Relaxed structures: HfS

In HfS, every S atom was replaced by O or Te. Each began in the structure of HfS, and the atoms and the lattice relaxed within its symmetry.

HfS (I41md), relaxed in r2SCAN (VASP):
{"group": "I4_1md", "cell": {"a": 3.392, "c": 11.827}, "sites": [["Hf", "4a", 0, 0, 0.75], ["S", "4a", 0, 0, 0.3334]]}

HfO (I41md), relaxed in r2SCAN (VASP):
{"group": "I4_1md", "cell": {"a": 3.02, "c": 10.404}, "sites": [["Hf", "4a", 0, 0, 0.7525], ["O", "4a", 0, 0, 0.3309]]}

HfO (I41md), relaxed in PBEsol (Quantum ESPRESSO):
{"group": "I4_1md", "cell": {"a": 3.007, "c": 10.404}, "sites": [["Hf", "4a", 0, 0, 0.7527], ["O", "4a", 0, 0, 0.3307]]}

HfTe (I41md), relaxed in r2SCAN (VASP):
{"group": "I4_1md", "cell": {"a": 3.784, "c": 13.074}, "sites": [["Hf", "4a", 0, 0, 0.7501], ["Te", "4a", 0, 0, 0.3333]]}

HfTe (I41md), relaxed in PBEsol (Quantum ESPRESSO):
{"group": "I4_1md", "cell": {"a": 3.762, "c": 12.927}, "sites": [["Hf", "4a", 0, 0, 0.7502], ["Te", "4a", 0, 0, 0.3332]]}
